Relaxed structures: Y2O2Se

One point defect at a time was put into Y2O2Se: O vacancy; Y vacancy; Cu interstitial. The perfect cell has 30 atoms. Its lattice was held, and the atoms relaxed.

A neutral O vacancy in Y2O2Se (P-3m1), 30-atom cell, relaxed in PBE (Quantum ESPRESSO):
{"group": "P31m", "cell": {"a": 6.66, "c": 13.668}, "sites": [["O", "1a", 0, 0, 0.8132], ["O", "2b", "1/3", "2/3", 0.3123], ["O", "2b", "1/3", "2/3", 0.8125], ["O", "3c", 0, 0.3283, 0.189], ["O", "3c", 0, 0.3338, 0.6868], ["Se", "3c", 0, 0.6649, 0.0001], ["Se", "3c", 0, 0.6721, 0.4992], ["Y", "1a", 0, 0, 0.143], ["Y", "1a", 0, 0, 0.646], ["Y", "2b", "1/3", "2/3", 0.1465], ["Y", "2b", "1/3", "2/3", 0.6446], ["Y", "3c", 0, 0.3337, 0.8539], ["Y", "3c", 0, 0.3446, 0.3554]]}

A neutral Y vacancy in Y2O2Se (P-3m1), 30-atom cell, relaxed in PBE (Quantum ESPRESSO):
{"group": "P31m", "cell": {"a": 6.66, "c": 13.668}, "sites": [["O", "1a", 0, 0, 0.3271], ["O", "1a", 0, 0, 0.8097], ["O", "2b", "1/3", "2/3", 0.3217], ["O", "2b", "1/3", "2/3", 0.8119], ["O", "3c", 0, 0.3336, 0.6863], ["O", "3c", 0, 0.3799, 0.1889], ["Se", "3c", 0, 0.6634, 0.5031], ["Se", "3c", 0, 0.6862, 0.9975], ["Y", "1a", 0, 0, 0.6456], ["Y", "2b", "1/3", "2/3", 0.1504], ["Y", "2b", "1/3", "2/3", 0.6463], ["Y", "3c", 0, 0.3273, 0.3438], ["Y", "3c", 0, 0.3339, 0.8508]]}

A neutral Cu interstitial in Y2O2Se (P-3m1), 30-atom cell, relaxed in PBE (Quantum ESPRESSO):
{"group": "P31m", "cell": {"a": 6.66, "c": 13.668}, "sites": [["Cu", "1a", 0, 0, 0.4669], ["O", "1a", 0, 0, 0.3137], ["O", "1a", 0, 0, 0.823], ["O", "2b", "1/3", "2/3", 0.3084], ["O", "2b", "1/3", "2/3", 0.818], ["O", "3c", 0, 0.3329, 0.6916], ["O", "3c", 0, 0.3329, 0.183], ["Se", "3c", 0, 0.6535, 0.5017], ["Se", "3c", 0, 0.6677, 0.0011], ["Y", "1a", 0, 0, 0.1444], ["Y", "1a", 0, 0, 0.6632], ["Y", "2b", "1/3", "2/3", 0.1414], ["Y", "2b", "1/3", "2/3", 0.6534], ["Y", "3c", 0, 0.3363, 0.8592], ["Y", "3c", 0, 0.3454, 0.3455]]}
